Crystal record: Ba3SrSc2Nb2O12 (P4mm)

Ba3SrSc2Nb2O12 was built from Ba2ScTaO6 (P4/mmm; itself made from BaTiO3 by substitution) by replacing Ta by Nb, then replacing 25% of the Ba by Sr in an ordered pattern.

How was it computed?
Structure relaxed by PBE in the program Quantum ESPRESSO. Also run on that structure: the hybrid PBEsol0 (VASP). Relaxed separately: the machine-learned potential MACE-MPA-0.

Computing times, on virtual CPUs of a shared server
Method | k-points | One run
PBE (Quantum ESPRESSO) | 3×3×3 | 2.5 min on 6 CPUs
PBEsol0 (VASP) | 2×2×1 | not given
MACE-MPA-0 | n/a | under 1 s on 1 CPU
One run is the wall time to compute the 20-atom cell from scratch, at fixed geometry with those k-points, plus any analysis of its bands, orbitals and charges, which differs between methods.

A machine-learned potential finds that this structure, once disturbed, distorts and gains at least 5 meV per atom.

Where are the atoms?
data_Ba3SrSc2Nb2O12
_symmetry_space_group_name_H-M 'P4mm'
_symmetry_Int_Tables_number 99
_cell_length_a 5.833
_cell_length_b 5.833
_cell_length_c 8.33
_cell_angle_alpha 90
_cell_angle_beta 90
_cell_angle_gamma 90
loop_
_atom_site_label
_atom_site_fract_x
_atom_site_fract_y
_atom_site_fract_z
O1 0 0.5 0.2338
O2 0.25 0.25 0.0002
O3 0 0.5 0.765
O4 0.253 0.253 0.4939
Sc1 0 0.5 0.4993
Sr1 0.5 0.5 0.2892
Ba1 0 0 0.2673
Ba2 0.5 0.5 0.7351
Ba3 0 0 0.7318
Nb1 0 0.5 0.0021

What does the calculation predict?
Method | Band gap (eV) | Formation energy (eV/atom) | Volume per atom (Å³)
PBE | 0.67 | −3.068 | 14.17
PBEsol0 | 2.64 | n/a | n/a
MACE-MPA-0 | n/a | −3.172 | 14.39

In PBE the gap is direct in this ordered cell; the valence edge is mainly O p; the conduction edge is mainly Nb d. mBJ in the program VASP has no result, as it failed a test of convergence.

What is known of its stability?
At 0 K, MACE-MPA-0 finds it unstable, with imaginary vibration at the zone centre (down to 179i cm⁻¹).